Relaxed structures: In3GaTe2Se2

In In3GaTe2Se2, one In atom in 12 (next to 1 In and 3 Se) was replaced by Si or Pb. All runs used one cell of 32 atoms, in which the atoms and the lattice relaxed.

In3GaTe2Se2 (P3m1), relaxed in PBE+D3(BJ) (VASP):
{"group": "P3m1", "cell": {"a": 4.122, "c": 16.752}, "sites": [["Ga", "1a", 0, 0, 0.4206], ["In", "1a", 0, 0, 0.5772], ["In", "1b", "1/3", "2/3", 0.0881], ["In", "1b", "1/3", "2/3", 0.922], ["Se", "1b", "1/3", "2/3", 0.6514], ["Se", "1c", "2/3", "1/3", 0.1628], ["Te", "1b", "1/3", "2/3", 0.3456], ["Te", "1c", "2/3", "1/3", 0.8323]]}

Si substituting for In (next to 1 In and 3 Se) in In3GaTe2Se2 (P3m1), 1 in 12, spin-polarized, relaxed in PBE+D3(BJ) (VASP):
{"group": "P3m1", "cell": {"a": 8.251, "c": 16.558}, "sites": [["Ga", "1b", "1/3", "2/3", 0.5799], ["Ga", "3d", 0.3346, 0.1673, 0.5816], ["In", "1a", 0, 0, 0.0655], ["In", "1b", "1/3", "2/3", 0.4221], ["In", "3d", 0.3346, 0.1673, 0.4227], ["In", "3d", 0.5044, 0.0087, 0.0789], ["In", "3d", 0.5059, 0.0118, 0.9106], ["Se", "1a", 0, 0, 0.3489], ["Se", "1c", "2/3", "1/3", 0.8279], ["Se", "3d", 0.0007, 0.5004, 0.3471], ["Se", "3d", 0.1496, 0.2991, 0.8444], ["Si", "1a", 0, 0, 0.9065], ["Te", "1a", 0, 0, 0.6558], ["Te", "1c", "2/3", "1/3", 0.1756], ["Te", "3d", 0.003, 0.5015, 0.6578], ["Te", "3d", 0.1621, 0.3242, 0.1627]]}

Pb substituting for In (next to 1 In and 3 Se) in In3GaTe2Se2 (P3m1), 1 in 12, spin-polarized, relaxed in PBE+D3(BJ) (VASP):
{"group": "P3m1", "cell": {"a": 8.29, "c": 16.738}, "sites": [["Ga", "1b", "1/3", "2/3", 0.5798], ["Ga", "3d", 0.3334, 0.1667, 0.5794], ["In", "1a", 0, 0, 0.0888], ["In", "1b", "1/3", "2/3", 0.4227], ["In", "3d", 0.0019, 0.501, 0.0781], ["In", "3d", 0.0031, 0.5016, 0.9114], ["In", "3d", 0.3336, 0.1668, 0.4227], ["Pb", "1a", 0, 0, 0.9067], ["Se", "1a", 0, 0, 0.3495], ["Se", "1c", "2/3", "1/3", 0.8392], ["Se", "3d", 0.0001, 0.5, 0.349], ["Se", "3d", 0.1762, 0.3525, 0.8317], ["Te", "1a", 0, 0, 0.6542], ["Te", "1c", "2/3", "1/3", 0.1659], ["Te", "3d", 0.1711, 0.3422, 0.1714], ["Te", "3d", 0.5003, 0.0006, 0.654]]}
